Relaxed structures: RhTe2

In RhTe2, every Rh atom was replaced by Zr, Hf or Pt. Each began in the structure of RhTe2, and the atoms and the lattice relaxed within its symmetry.

ZrTe2 (P-3m1), held on the lattice of RhTe2, relaxed in PBE+D3(BJ) (VASP):
{"group": "P-3m1", "cell": {"a": 3.91, "c": 5.265}, "sites": [["Te", "2d", "1/3", "2/3", 0.2982], ["Zr", "1a", 0, 0, 0]]}
